Relaxed structures: NbNF

In NbNF, every F atom was replaced by H, Cl or Br. Each began in the structure of NbNF, and the atoms and the lattice relaxed within its symmetry.

NbNF (Pmn21), unstable to distortion according to a learned potential, relaxed in PBEsol (Quantum ESPRESSO):
{"group": "Pmn2_1", "cell": {"a": 2.965, "b": 5.37, "c": 4.734}, "sites": [["F", "2a", 0, 0.0635, 0.2883], ["N", "2a", 0, 0.397, 0.7435], ["Nb", "2a", 0, 0.6871, 0.9682]]}

NbNF (Pmn21), unstable to distortion according to a learned potential, relaxed in LDA (SIESTA):
{"group": "Pmn2_1", "cell": {"a": 2.979, "b": 5.313, "c": 4.546}, "sites": [["F", "2a", 0, 0.0606, 0.2787], ["N", "2a", 0, 0.3862, 0.7518], ["Nb", "2a", 0, 0.6922, 0.9695]]}

NbNH (Pmn21), relaxed in PBEsol (Quantum ESPRESSO):
{"group": "Pmn2_1", "cell": {"a": 3.203, "b": 3.626, "c": 4.74}, "sites": [["H", "2a", 0, 0.2122, 0.2493], ["N", "2a", 0, 0.2959, 0.7636], ["Nb", "2a", 0, 0.8039, 0.9872]]}

NbNH (Pmn21), relaxed in LDA (SIESTA):
{"group": "Pmn2_1", "cell": {"a": 3.192, "b": 3.619, "c": 4.723}, "sites": [["H", "2a", 0, 0.2134, 0.2486], ["N", "2a", 0, 0.2963, 0.7644], ["Nb", "2a", 0, 0.8042, 0.987]]}

NbNCl (Pmn21), unstable to distortion according to a learned potential, relaxed in PBEsol (Quantum ESPRESSO):
{"group": "Pmn2_1", "cell": {"a": 3.096, "b": 7.936, "c": 5.004}, "sites": [["Cl", "2a", 0, 0.1623, 0.3079], ["N", "2a", 0, 0.4322, 0.7264], ["Nb", "2a", 0, 0.6137, 0.9657]]}

NbNBr (Pmn21), unstable to distortion according to a learned potential, relaxed in PBEsol (Quantum ESPRESSO):
{"group": "Pmn2_1", "cell": {"a": 3.214, "b": 8.328, "c": 4.958}, "sites": [["Br", "2a", 0, 0.1664, 0.3019], ["N", "2a", 0, 0.4347, 0.724], ["Nb", "2a", 0, 0.6035, 0.9741]]}

NbNBr (Pmn21), unstable to distortion according to a learned potential, relaxed in LDA (SIESTA):
{"group": "Pmn2_1", "cell": {"a": 3.202, "b": 7.654, "c": 4.868}, "sites": [["Br", "2a", 0, 0.1433, 0.2868], ["N", "2a", 0, 0.4237, 0.7334], ["Nb", "2a", 0, 0.6138, 0.9799]]}

NbNH (Pmn21), held on the lattice of NbNF, relaxed in r2SCAN (VASP):
{"group": "Pmn2_1", "cell": {"a": 2.988, "b": 5.34, "c": 4.797}, "sites": [["H", "2a", 0, 0.1061, 0.307], ["N", "2a", 0, 0.3899, 0.7381], ["Nb", "2a", 0, 0.68, 0.9549]]}

NbNH (Pmn21), held on the lattice of NbNF, relaxed in PBEsol (Quantum ESPRESSO):
{"group": "Pmn2_1", "cell": {"a": 2.966, "b": 5.371, "c": 4.73}, "sites": [["H", "2a", 0, 0.1097, 0.3038], ["N", "2a", 0, 0.383, 0.7419], ["Nb", "2a", 0, 0.6772, 0.9542]]}

NbNH (Pmn21), held on the lattice of NbNF, relaxed in LDA (SIESTA):
{"group": "Pmn2_1", "cell": {"a": 2.98, "b": 5.313, "c": 4.546}, "sites": [["H", "2a", 0, 0.0999, 0.2966], ["N", "2a", 0, 0.376, 0.7494], ["Nb", "2a", 0, 0.685, 0.954]]}
